Monoclinic K2NiPbO4 from first principles

K2NiPbO4 was derived from Na2NiPbO4 (P2/m) by replacing Na by K.

Method
We optimised the atoms and lattice with plane-wave r2SCAN, keeping the symmetry. For comparison we relaxed it with the hybrid HSE06 and PBEsol.

Computing times, on virtual CPUs of a shared Intel Xeon server
Method | k-points | One run
r2SCAN | 7×12×7 | 4.1 min on 2 CPUs
PBEsol | 7×12×7 | 2.1 min on 4 CPUs
HSE06 | 7×11×7 | 2.9 min on 12 CPUs
PBEsol+DMFT (w2dynamics) | 10×6×6 | not given
One run is the wall time to compute the 8-atom cell from scratch, at fixed geometry with those k-points, plus any analysis of its bands, orbitals and charges, which differs between methods. DMFT's k-points and times are for primitive cells, which can have fewer atoms, and one run covers its bands and all the iterations of its loop.

Spin-orbit coupling is left out of the properties listed below, though the crystal holds Pb. Bulk K2NiPbO4 was computed with parallel spins. At its relaxed geometry under PBEsol, the lower of two antiparallel starts ends within 15 meV per magnetic atom, so the true order is left open.

Properties
Band gap (eV): r2SCAN gives 1.07, HSE06 gives 2.46, PBEsol gives 0.25
Formation energy (eV/atom): r2SCAN gives −1.315, HSE06 gives −1.228, PBEsol gives −1.103
Spin moment per atom (μB): r2SCAN gives 0.25, HSE06 gives 0.25, PBEsol gives 0.25
Volume per atom (Å³): r2SCAN gives 13.95, HSE06 gives 13.96, PBEsol gives 13.80
Harmonic-mean electron mass (m_e): r2SCAN gives 0.445, HSE06 gives 0.394

In r2SCAN the valence edge is mainly O p and Ni d. Dynamical mean-field theory (PBEsol+DMFT in w2dynamics; U = 8.9 eV and J = 0.93 eV on Ni d; a static U of 8 eV on O p) describes the paramagnet at 600 K. Such results depend on U and J. The paramagnet is an insulator, but the Monte Carlo doesn't settle the size of its gap. It has unscreened d moments of up to 1.9 μB.

Stability
At 0 K, the machine-learned potential CHGNet 0.3.0 finds no imaginary vibration in a supercell of 16 atoms.

Structure
The crystal is monoclinic (P2/m). Its primitive cell in extended XYZ format, in Å:
8
Lattice="5.5588 0 -0.0063 0 3.3255 0 -1.8146 0 6.0412" pbc="T T T"
O 0.095 0 4.163
O 3.649 0 1.872
O 0.947 1.663 1.941
O 2.797 1.663 4.094
K 0 0 0
K 2.779 1.663 -0.003
Ni 1.872 0 3.017
Pb -0.907 1.663 3.021